Relaxed structures from a DFT study of Rh on Zr's site in ZrO2 (Pca21)

They can include metastable forms and reference structures, such as a clean host or a free molecule. Learned potentials proposed many of the starting structures, and made any amorphous part.

A periodic cell (O128RhZr63, charge -1), relaxed in r2SCAN:
192
Lattice="0 10.1442 10.1948 0 10.1442 -10.1948 -10.5722 10.1442 0" pbc="T T T"
O -1.168 10.366 -8.993
O -3.863 15.019 -8.928
O -6.504 15.405 -8.919
O -9.131 20.118 -8.907
O -7.239 18.115 -8.371
O -1.953 13.066 -8.319
Zr -0.17 8.989 -7.69
Zr -2.78 11.328 -7.679
Zr -5.446 14.03 -7.653
Zr -8.097 16.406 -7.644
O -1.416 10.335 -6.394
O -4.077 15.027 -6.372
O -6.721 15.394 -6.368
O -9.346 20.086 -6.372
O -0.708 7.954 -5.822
O -3.342 12.322 -5.82
O -5.991 13.024 -5.814
O -0.703 13.05 -5.77
O -8.639 17.391 -5.812
O -3.37 17.411 -5.846
O -6.005 18.092 -5.835
O -8.619 22.467 -5.785
Zr -2.471 8.956 -5.117
Zr -5.119 11.32 -5.11
Zr -7.776 14.025 -5.09
Zr -2.487 14.021 -5.095
Zr -10.423 16.393 -5.085
Zr -5.128 16.399 -5.105
Zr -7.779 19.098 -5.109
Zr -10.405 21.473 -5.118
O -1.21 5.235 -3.797
O -3.86 9.946 -3.827
O -6.503 10.327 -3.823
O -1.221 10.329 -3.838
O -9.139 15.027 -3.813
O -3.862 15.029 -3.821
O -6.501 15.396 -3.822
O -1.214 15.384 -3.812
O -9.156 20.095 -3.824
O -3.866 20.084 -3.825
O -6.513 20.473 -3.823
O -9.146 25.172 -3.808
O -1.937 7.942 -3.282
O -4.581 12.327 -3.277
O -1.95 13.024 -3.254
O -9.868 17.403 -3.269
O -4.589 17.402 -3.279
O -7.233 18.093 -3.282
O -1.925 18.052 -3.343
O -9.88 22.465 -3.265
O -7.234 23.174 -3.266
O -7.232 13.024 -3.249
Zr -5.446 8.951 -2.561
Zr -0.169 8.957 -2.564
Zr -2.81 11.32 -2.56
Zr -5.453 14.025 -2.554
Zr -0.168 14.023 -2.551
Zr -8.096 16.392 -2.559
Zr -2.801 16.403 -2.56
Zr -5.462 19.101 -2.554
Zr -8.102 21.469 -2.559
Zr -0.158 3.814 -2.491
Zr -2.793 6.231 -2.547
Zr -8.128 11.31 -2.532
O -1.603 20.288 -1.409
O -1.42 5.219 -1.252
O -4.074 9.953 -1.277
O -6.706 10.323 -1.278
O -1.434 10.32 -1.284
O -9.342 15.03 -1.264
O -4.072 15.018 -1.27
O -6.706 15.408 -1.275
O -1.436 15.39 -1.269
O -9.375 20.096 -1.274
O -4.157 20.111 -1.265
O -6.754 20.468 -1.27
O -9.36 25.169 -1.265
O -3.366 17.408 -0.75
O -0.661 2.825 -0.676
O -3.35 7.254 -0.732
O -5.997 7.949 -0.73
O -0.718 7.938 -0.736
O -8.593 12.324 -0.677
O -3.351 12.325 -0.725
O -5.99 13.031 -0.719
O -0.713 13.023 -0.719
O -8.647 17.402 -0.728
O -6.013 18.088 -0.726
O -0.718 18.056 -0.728
O -8.644 22.479 -0.726
O -3.36 22.457 -0.719
O -6.003 23.171 -0.732
O -8.633 27.548 -0.725
Zr -2.432 3.822 0.008
Zr -5.118 6.239 -0.019
Zr -7.775 8.97 -0.025
Zr -2.488 8.954 -0.012
Zr -5.127 11.328 -0.009
Zr -2.488 14.028 -0.007
Zr -7.764 14.05 0.001
Zr -10.413 16.39 -0.007
Zr -5.12 16.399 -0.017
Zr -7.779 19.095 -0.007
Zr -2.487 19.115 -0.016
Zr -10.414 21.47 -0.012
Zr -5.145 21.474 -0.002
Zr -7.772 24.179 -0.008
Zr -10.413 26.544 -0.003
Rh -10.15 11.402 0.247
O -1.219 5.279 1.29
O -3.862 9.957 1.271
O -6.499 10.337 1.274
O -1.221 10.329 1.26
O -9.152 15.021 1.292
O -3.857 15.035 1.277
O -6.503 15.41 1.279
O -1.219 15.408 1.285
O -9.149 20.102 1.271
O -3.852 20.106 1.274
O -6.504 20.464 1.277
O -9.143 25.169 1.289
O -4.585 7.26 1.809
O -1.941 7.954 1.812
O -4.583 12.339 1.82
O -7.229 13.041 1.836
O -1.938 13.027 1.823
O -9.859 17.408 1.814
O -4.568 17.411 1.813
O -7.221 18.098 1.831
O -1.931 18.118 1.841
O -9.866 22.476 1.821
O -4.577 22.474 1.829
O -7.214 23.16 1.809
O -9.861 27.561 1.818
O -9.906 12.329 2.012
Zr -2.815 6.248 2.53
Zr -5.451 8.957 2.534
Zr -0.168 8.959 2.529
Zr -2.81 11.327 2.538
Zr -5.444 14.039 2.547
Zr -0.162 14.03 2.547
Zr -2.798 16.406 2.548
Zr -5.438 19.105 2.543
Zr -8.09 21.471 2.538
Zr -0.182 3.93 2.577
Zr -8.068 11.341 2.564
Zr -8.095 16.406 2.554
O -1.443 5.269 3.84
O -4.076 9.96 3.817
O -6.709 10.329 3.827
O -1.427 10.326 3.8
O -9.361 15.045 3.849
O -4.07 15.031 3.825
O -6.713 15.405 3.828
O -1.431 15.398 3.837
O -9.352 20.095 3.813
O -4.056 20.096 3.816
O -6.705 20.476 3.82
O -9.367 25.171 3.833
O -0.708 7.951 4.34
O -3.352 12.33 4.371
O -5.997 13.025 4.368
O -0.71 13.015 4.361
O -8.636 17.409 4.382
O -3.352 17.404 4.369
O -5.988 18.098 4.371
O -8.632 22.477 4.354
Zr -2.478 8.953 5.082
Zr -5.126 11.325 5.093
Zr -7.767 14.039 5.106
Zr -2.47 14.021 5.107
Zr -10.423 16.423 5.125
Zr -5.12 16.4 5.096
Zr -7.763 19.112 5.091
Zr -10.41 21.458 5.077
O -1.213 10.329 6.333
O -3.855 15.025 6.37
O -6.501 15.4 6.373
O -9.147 20.095 6.364
O -4.601 12.332 6.909
O -1.937 13.01 6.927
O -9.867 17.406 6.934
O -4.573 17.393 6.924
O -7.217 18.093 6.914
O -9.851 22.474 6.887
Zr -2.814 11.305 7.645
Zr -5.445 14.03 7.639
Zr -8.099 16.406 7.646
Zr -0.18 8.998 7.676
O -4.066 15.017 8.913
O -6.714 15.4 8.923
O -9.377 20.11 8.914

A periodic cell (O128RhZr63, charge +1, atomic moments summing to 1.9 μB), relaxed in r2SCAN:
192
Lattice="0 10.1442 10.1948 0 10.1442 -10.1948 -10.5722 10.1442 0" pbc="T T T"
O -1.114 10.38 -9.046
O -3.866 15.027 -8.915
O -6.503 15.4 -8.91
O -7.226 18.114 -8.378
O -1.935 13.057 -8.339
Zr -0.157 8.984 -7.691
Zr -2.789 11.34 -7.666
Zr -5.456 14.027 -7.637
Zr -8.089 16.395 -7.647
O -1.412 10.333 -6.418
O -4.074 15.027 -6.367
O -6.719 15.393 -6.363
O -9.33 20.091 -6.39
O -0.701 7.964 -5.847
O -3.352 12.323 -5.833
O -5.997 13.02 -5.812
O -0.708 13.027 -5.806
O -8.637 17.395 -5.82
O -3.365 17.41 -5.842
O -6 18.087 -5.832
O -8.634 22.481 -5.82
Zr -2.475 8.961 -5.123
Zr -5.12 11.315 -5.106
Zr -7.768 14.019 -5.098
Zr -2.488 14.018 -5.094
Zr -10.416 16.415 -5.115
Zr -5.128 16.394 -5.097
Zr -7.768 19.093 -5.104
Zr -10.405 21.462 -5.116
O -1.206 5.259 -3.814
O -3.864 9.94 -3.827
O -6.508 10.332 -3.814
O -1.223 10.318 -3.848
O -9.16 15.013 -3.816
O -3.863 15.018 -3.817
O -6.51 15.385 -3.818
O -1.215 15.373 -3.816
O -9.154 20.085 -3.83
O -3.862 20.078 -3.824
O -6.507 20.462 -3.816
O -9.142 25.164 -3.809
O -1.935 7.928 -3.298
O -4.582 12.321 -3.276
O -1.943 13.009 -3.27
O -9.862 17.386 -3.273
O -4.585 17.393 -3.276
O -1.918 18.047 -3.345
O -7.23 18.077 -3.281
O -9.873 22.458 -3.28
O -7.225 23.161 -3.275
O -7.239 13.018 -3.245
Zr -0.132 3.89 -2.616
Zr -5.444 8.948 -2.563
Zr -0.171 8.945 -2.57
Zr -2.808 11.314 -2.556
Zr -5.448 14.019 -2.552
Zr -8.087 16.392 -2.557
Zr -2.801 16.389 -2.56
Zr -8.098 21.459 -2.557
Zr -2.789 6.232 -2.53
Zr -8.098 11.307 -2.549
Zr -0.163 14.013 -2.549
Zr -5.456 19.095 -2.549
O -1.615 20.273 -1.419
O -1.409 5.077 -1.251
O -4.078 9.942 -1.272
O -6.733 10.299 -1.271
O -1.431 10.298 -1.287
O -4.073 15.008 -1.265
O -6.702 15.404 -1.269
O -1.434 15.381 -1.268
O -9.374 20.073 -1.27
O -4.156 20.121 -1.264
O -6.754 20.459 -1.263
O -9.357 25.171 -1.266
O -9.354 14.937 -1.247
O -0.733 7.881 -0.766
O -3.366 17.408 -0.758
O -8.644 27.579 -0.753
O -3.337 7.226 -0.717
O -5.988 7.947 -0.723
O -3.355 12.321 -0.725
O -6.017 13.008 -0.725
O -0.715 13.009 -0.724
O -8.642 17.361 -0.725
O -0.723 18.049 -0.736
O -6.013 18.082 -0.726
O -8.642 22.472 -0.731
O -3.31 22.467 -0.721
O -5.99 23.165 -0.73
O -0.607 2.56 -0.607
O -8.57 12.263 -0.59
Zr -5.133 6.242 -0.01
Zr -7.745 8.935 -0.001
Zr -2.482 8.945 -0.011
Zr -5.118 11.319 -0.002
Zr -2.483 14.023 0
Zr -7.727 14.076 0.03
Zr -10.404 16.371 0.001
Zr -5.11 16.401 -0.013
Zr -7.775 19.081 -0.002
Zr -2.496 19.104 -0.025
Zr -10.408 21.463 -0.009
Zr -5.145 21.466 0.003
Zr -7.772 24.169 -0.005
Zr -10.413 26.535 -0.009
Zr -2.537 3.862 0.06
Rh -10.149 11.399 0.188
O -1.221 5.262 1.286
O -9.109 10.035 1.26
O -3.849 9.951 1.273
O -6.479 10.332 1.291
O -1.213 10.317 1.257
O -9.148 15.012 1.302
O -3.848 15.038 1.286
O -6.496 15.402 1.279
O -1.209 15.414 1.286
O -9.139 20.097 1.281
O -3.83 20.121 1.277
O -6.492 20.459 1.279
O -9.14 25.173 1.286
O -4.58 7.257 1.814
O -1.931 7.952 1.814
O -4.57 12.339 1.816
O -7.212 13.044 1.85
O -1.927 13.027 1.831
O -9.858 17.401 1.802
O -4.556 17.418 1.806
O -7.215 18.09 1.834
O -1.92 18.14 1.838
O -9.86 22.472 1.826
O -4.56 22.498 1.81
O -7.213 23.157 1.819
O -9.836 27.585 1.797
O -9.883 12.317 1.922
Zr -5.427 8.953 2.548
Zr -0.155 8.958 2.535
Zr -2.797 11.325 2.537
Zr -0.156 14.027 2.548
Zr -2.79 16.414 2.545
Zr -5.434 19.099 2.547
Zr -8.087 21.464 2.546
Zr -0.179 3.935 2.589
Zr -2.809 6.269 2.552
Zr -8.018 11.347 2.594
Zr -5.425 14.037 2.559
Zr -8.091 16.406 2.565
O -1.434 5.257 3.835
O -4.06 9.962 3.82
O -6.692 10.325 3.84
O -1.412 10.333 3.802
O -4.058 15.033 3.837
O -6.703 15.404 3.831
O -1.426 15.4 3.834
O -9.348 20.091 3.837
O -4.057 20.1 3.818
O -6.703 20.47 3.827
O -9.356 25.176 3.829
O -9.362 15.042 3.851
O -0.71 7.944 4.338
O -3.343 12.331 4.376
O -5.994 13.014 4.367
O -0.695 13.029 4.393
O -8.636 17.408 4.378
O -3.351 17.408 4.366
O -5.984 18.097 4.378
O -8.63 22.468 4.374
Zr -2.472 8.959 5.076
Zr -5.116 11.322 5.104
Zr -7.761 14.041 5.104
Zr -2.476 14.024 5.102
Zr -10.421 16.418 5.128
Zr -5.114 16.4 5.106
Zr -7.761 19.102 5.098
Zr -10.406 21.46 5.09
O -1.212 10.325 6.332
O -3.842 15.022 6.389
O -6.496 15.393 6.376
O -9.14 20.079 6.411
O -4.582 12.334 6.912
O -9.864 17.4 6.929
O -4.56 17.384 6.941
O -7.203 18.084 6.912
O -9.843 22.472 6.93
O -1.899 13.014 6.951
Zr -2.81 11.302 7.63
Zr -5.449 14.023 7.641
Zr -8.097 16.397 7.636
Zr -0.209 8.969 7.668
O -4.08 15.013 8.937
O -6.721 15.4 8.928
O -9.462 20.199 8.966

A periodic cell (O128RhZr63, charge +3, atomic moments summing to 1.8 μB), relaxed in r2SCAN:
192
Lattice="0 10.1442 10.1948 0 10.1442 -10.1948 -10.5722 10.1442 0" pbc="T T T"
O -1.147 10.379 -8.984
O -9.182 20.127 -8.972
O -3.869 15.04 -8.892
O -6.504 15.4 -8.904
O -7.234 18.114 -8.364
O -1.931 13.053 -8.331
Zr -0.155 8.939 -7.646
Zr -2.812 11.354 -7.623
Zr -5.456 14.029 -7.628
Zr -8.088 16.384 -7.643
O -1.422 10.32 -6.403
O -4.069 15.03 -6.353
O -6.712 15.4 -6.358
O -9.336 20.095 -6.4
O -8.675 22.504 -5.916
O -0.703 7.956 -5.833
O -3.363 12.334 -5.819
O -6.004 13.019 -5.814
O -0.716 13.004 -5.85
O -8.638 17.402 -5.824
O -3.349 17.405 -5.81
O -5.988 18.092 -5.819
Zr -2.485 8.958 -5.103
Zr -5.13 11.319 -5.091
Zr -7.765 14.027 -5.106
Zr -2.484 14.027 -5.091
Zr -10.406 16.409 -5.109
Zr -5.125 16.393 -5.086
Zr -7.756 19.087 -5.094
Zr -10.408 21.459 -5.108
O -1.206 5.267 -3.817
O -3.861 9.946 -3.814
O -6.506 10.33 -3.809
O -1.216 10.32 -3.834
O -9.153 15.019 -3.814
O -3.861 15.015 -3.806
O -6.505 15.389 -3.809
O -1.218 15.395 -3.815
O -9.142 20.093 -3.834
O -3.853 20.097 -3.814
O -6.492 20.46 -3.813
O -9.14 25.16 -3.817
O -1.928 7.934 -3.283
O -4.582 12.326 -3.265
O -7.234 13.022 -3.262
O -1.926 13.01 -3.28
O -9.85 17.393 -3.267
O -4.565 17.399 -3.264
O -7.207 18.083 -3.27
O -9.843 22.475 -3.304
O -7.199 23.142 -3.291
O -1.931 18.103 -3.246
Zr -0.123 3.92 -2.624
Zr -5.439 8.948 -2.557
Zr -0.162 8.95 -2.558
Zr -8.07 11.328 -2.558
Zr -2.79 6.242 -2.525
Zr -2.803 11.319 -2.548
Zr -5.446 14.025 -2.542
Zr -0.155 14.015 -2.55
Zr -8.076 16.403 -2.548
Zr -2.805 16.379 -2.542
Zr -5.433 19.099 -2.546
Zr -8.082 21.453 -2.55
O -1.403 5.099 -1.251
O -4.071 9.942 -1.262
O -6.737 10.296 -1.265
O -1.422 10.308 -1.271
O -4.074 15.019 -1.256
O -6.71 15.394 -1.259
O -1.423 15.389 -1.263
O -9.348 20.077 -1.266
O -4.022 20.104 -1.268
O -6.692 20.466 -1.262
O -9.349 25.171 -1.267
O -9.359 14.948 -1.245
O -0.723 7.898 -0.751
O -8.656 27.587 -0.765
O -3.33 7.227 -0.702
O -5.982 7.94 -0.718
O -8.715 12.265 -0.677
O -3.371 12.334 -0.725
O -6.07 12.976 -0.739
O -0.71 13.007 -0.726
O -8.629 17.365 -0.711
O -3.345 17.399 -0.716
O -5.986 18.094 -0.723
O -0.713 18.089 -0.724
O -8.628 22.469 -0.733
O -3.273 22.486 -0.723
O -5.96 23.152 -0.717
O -0.69 2.617 -0.578
Zr -5.127 6.244 0.003
Zr -7.721 8.914 0.012
Zr -2.477 8.951 0.003
Zr -5.117 11.315 0.002
Zr -2.478 14.022 0.007
Zr -7.754 14.054 0.023
Zr -10.4 16.39 0.009
Zr -5.121 16.398 0.006
Zr -7.759 19.09 0.003
Zr -2.472 19.092 -0.005
Zr -5.114 21.448 0.013
Zr -10.402 21.459 0.001
Zr -7.764 24.16 0.004
Zr -10.41 26.524 -0.008
Zr -2.543 3.916 0.076
Rh -10.327 11.277 0.075
O -1.222 5.263 1.29
O -3.853 9.952 1.285
O -6.497 10.322 1.29
O -1.206 10.32 1.281
O -9.158 15.002 1.303
O -3.857 15.027 1.291
O -6.512 15.378 1.279
O -1.214 15.412 1.286
O -9.131 20.093 1.296
O -3.819 20.116 1.289
O -6.479 20.463 1.283
O -9.143 25.171 1.277
O -9.898 12.279 1.676
O -4.581 7.261 1.832
O -1.928 7.958 1.837
O -4.582 12.332 1.822
O -7.248 13.007 1.821
O -1.929 13.024 1.833
O -9.863 17.397 1.82
O -4.567 17.406 1.823
O -7.209 18.086 1.827
O -1.933 18.144 1.832
O -9.857 22.473 1.829
O -4.56 22.499 1.806
O -7.216 23.161 1.832
O -9.85 27.557 1.81
Zr -2.798 11.324 2.549
Zr -0.157 14.027 2.548
Zr -2.801 16.404 2.548
Zr -0.179 3.928 2.575
Zr -2.808 6.283 2.572
Zr -5.426 8.956 2.561
Zr -0.151 8.958 2.56
Zr -8.041 11.299 2.56
Zr -5.438 14.028 2.561
Zr -8.09 16.401 2.56
Zr -5.436 19.095 2.562
Zr -8.086 21.464 2.561
O -1.414 5.246 3.824
O -4.062 9.959 3.836
O -6.705 10.328 3.837
O -1.419 10.335 3.836
O -9.36 15.033 3.84
O -4.063 15.028 3.835
O -6.711 15.393 3.832
O -1.425 15.399 3.832
O -4.068 20.107 3.834
O -6.71 20.463 3.835
O -9.35 25.172 3.828
O -9.354 20.095 3.864
O -0.713 7.949 4.385
O -3.345 12.336 4.383
O -6.003 13.007 4.365
O -0.699 13.027 4.395
O -8.636 17.404 4.373
O -3.351 17.407 4.368
O -5.991 18.091 4.384
O -8.64 22.467 4.391
Zr -2.478 8.965 5.096
Zr -5.114 11.326 5.108
Zr -7.765 14.026 5.092
Zr -2.479 14.034 5.096
Zr -10.407 16.399 5.106
Zr -5.116 16.397 5.11
Zr -7.76 19.092 5.107
Zr -10.412 21.471 5.108
O -1.215 10.32 6.394
O -3.841 15.017 6.396
O -6.496 15.387 6.378
O -9.137 20.071 6.45
O -4.542 12.332 6.936
O -9.857 17.392 6.92
O -4.555 17.386 6.941
O -7.199 18.077 6.919
O -9.841 22.481 6.935
O -1.882 13.019 6.951
Zr -0.179 8.922 7.647
Zr -2.79 11.332 7.625
Zr -5.444 14.029 7.646
Zr -8.083 16.382 7.634
O -1.354 10.353 8.949
O -4.074 15.014 8.949
O -6.713 15.389 8.932
O -9.412 20.168 8.995

A periodic cell (O128RhZr63, charge -3), relaxed in r2SCAN:
192
Lattice="0 10.1442 10.1948 0 10.1442 -10.1948 -10.5722 10.1442 0" pbc="T T T"
O -1.346 10.284 -8.886
O -3.882 15.033 -8.914
O -6.502 15.393 -8.92
O -9.069 19.996 -8.824
O -1.97 13.075 -8.315
O -7.174 18.049 -8.349
Zr -0.15 9.05 -7.728
Zr -2.772 11.301 -7.707
Zr -5.46 14.02 -7.649
Zr -8.103 16.394 -7.637
O -1.398 10.367 -6.361
O -4.085 15.033 -6.371
O -6.748 15.367 -6.354
O -9.348 20.076 -6.33
O -0.708 7.966 -5.831
O -3.336 12.329 -5.809
O -5.995 13.01 -5.828
O -8.626 17.401 -5.814
O -3.357 17.411 -5.831
O -5.991 18.096 -5.816
O -0.693 13.099 -5.694
O -8.544 22.414 -5.635
Zr -2.45 8.967 -5.128
Zr -5.107 11.324 -5.124
Zr -7.823 13.975 -5.054
Zr -2.493 14.032 -5.094
Zr -10.414 16.418 -5.096
Zr -5.139 16.391 -5.103
Zr -7.776 19.117 -5.116
Zr -10.386 21.499 -5.125
O -6.496 10.313 -3.857
O -1.197 5.236 -3.826
O -3.851 9.953 -3.838
O -1.212 10.35 -3.83
O -3.854 15.045 -3.818
O -9.095 15.124 -3.829
O -6.482 15.4 -3.812
O -1.216 15.425 -3.811
O -9.149 20.104 -3.813
O -3.863 20.101 -3.841
O -6.504 20.493 -3.834
O -9.144 25.186 -3.805
O -1.93 7.959 -3.286
O -4.566 12.33 -3.288
O -7.163 13.009 -3.281
O -9.866 17.437 -3.269
O -4.582 17.415 -3.279
O -7.224 18.118 -3.277
O -1.931 18.104 -3.309
O -1.96 13.056 -3.233
O -9.887 22.47 -3.221
O -7.222 23.206 -3.232
Zr -2.792 6.256 -2.566
Zr -5.447 8.972 -2.568
Zr -0.159 8.979 -2.566
Zr -2.802 11.328 -2.572
Zr -5.439 14.028 -2.56
Zr -0.169 14.046 -2.555
Zr -8.079 16.416 -2.554
Zr -2.8 16.425 -2.552
Zr -5.449 19.117 -2.569
Zr -8.097 21.488 -2.574
Zr -0.151 3.804 -2.52
Zr -8.14 11.329 -2.545
O -1.429 5.31 -1.276
O -4.05 9.952 -1.289
O -1.426 10.338 -1.286
O -6.662 10.374 -1.291
O -9.35 15.047 -1.287
O -4.066 15.03 -1.275
O -6.706 15.408 -1.274
O -1.432 15.41 -1.274
O -9.352 20.105 -1.287
O -4.106 20.116 -1.291
O -1.533 20.408 -1.324
O -6.726 20.479 -1.292
O -9.364 25.166 -1.266
Rh -10.388 11.384 -0.955
O -8.63 12.385 -0.803
O -0.745 2.997 -0.719
O -3.349 7.267 -0.736
O -5.981 7.956 -0.749
O -0.7 7.972 -0.719
O -3.352 12.332 -0.737
O -5.982 13.046 -0.712
O -0.711 13.033 -0.727
O -8.645 17.406 -0.718
O -3.364 17.405 -0.731
O -6.002 18.095 -0.739
O -0.706 18.089 -0.739
O -8.628 22.473 -0.722
O -3.355 22.481 -0.737
O -5.988 23.18 -0.741
O -8.594 27.483 -0.667
Zr -2.467 3.889 0.006
Zr -5.127 6.26 -0.007
Zr -7.759 8.979 0.017
Zr -2.48 8.96 -0.019
Zr -5.125 11.325 -0.024
Zr -7.775 14.034 -0.008
Zr -2.484 14.037 -0.023
Zr -10.429 16.385 -0.021
Zr -5.12 16.4 -0.015
Zr -7.771 19.101 -0.028
Zr -2.474 19.122 0.025
Zr -10.413 21.475 -0.032
Zr -5.13 21.477 -0.022
Zr -7.764 24.186 -0.02
Zr -10.402 26.567 0.014
O -9.162 20.079 1.244
O -6.519 20.463 1.247
O -1.241 5.29 1.269
O -3.849 9.963 1.262
O -6.474 10.31 1.259
O -1.215 10.332 1.252
O -9.168 15.001 1.276
O -3.869 15.021 1.268
O -6.516 15.41 1.274
O -1.217 15.38 1.268
O -3.925 20.075 1.254
O -9.138 25.15 1.288
O -4.559 7.271 1.805
O -1.94 7.958 1.817
O -4.586 12.331 1.828
O -7.229 13.017 1.806
O -1.945 13.019 1.79
O -9.87 17.388 1.823
O -4.589 17.392 1.826
O -1.917 18.04 1.8
O -7.231 18.092 1.815
O -9.872 22.466 1.78
O -4.581 22.468 1.811
O -7.202 23.149 1.771
O -9.873 27.532 1.84
O -9.874 12.297 2.277
Zr -2.807 6.246 2.536
Zr -5.447 8.956 2.539
Zr -0.168 8.95 2.514
Zr -8.145 11.309 2.533
Zr -2.804 11.333 2.528
Zr -5.465 14.027 2.533
Zr -0.158 14.026 2.524
Zr -8.104 16.387 2.539
Zr -2.801 16.391 2.535
Zr -5.455 19.104 2.523
Zr -8.086 21.457 2.481
Zr -0.18 3.863 2.574
O -1.437 5.274 3.837
O -4.066 9.959 3.812
O -6.702 10.324 3.811
O -1.429 10.311 3.781
O -9.345 15.027 3.844
O -4.075 15.022 3.82
O -6.71 15.41 3.817
O -1.435 15.403 3.817
O -9.343 20.087 3.784
O -4.046 20.09 3.8
O -6.705 20.471 3.793
O -9.396 25.167 3.84
O -8.622 22.488 4.213
O -0.752 12.998 4.285
O -0.701 7.953 4.353
O -3.353 12.33 4.362
O -5.981 13.044 4.373
O -8.631 17.408 4.366
O -3.348 17.406 4.367
O -5.993 18.102 4.365
Zr -10.388 21.481 5.023
Zr -2.473 8.961 5.074
Zr -5.128 11.329 5.068
Zr -7.761 14.041 5.112
Zr -2.47 14.034 5.078
Zr -10.406 16.411 5.106
Zr -5.119 16.405 5.083
Zr -7.767 19.117 5.08
O -1.216 10.372 6.321
O -9.171 20.151 6.325
O -3.848 15.033 6.365
O -6.493 15.415 6.37
O -9.685 22.707 6.559
O -4.584 12.344 6.901
O -1.919 13.017 6.886
O -9.851 17.433 6.919
O -4.578 17.409 6.911
O -7.223 18.106 6.909
Zr -2.805 11.331 7.618
Zr -5.438 14.045 7.637
Zr -0.169 9.024 7.657
Zr -8.101 16.427 7.661
O -4.065 15.04 8.916
O -6.701 15.406 8.916
O -9.189 19.885 8.882
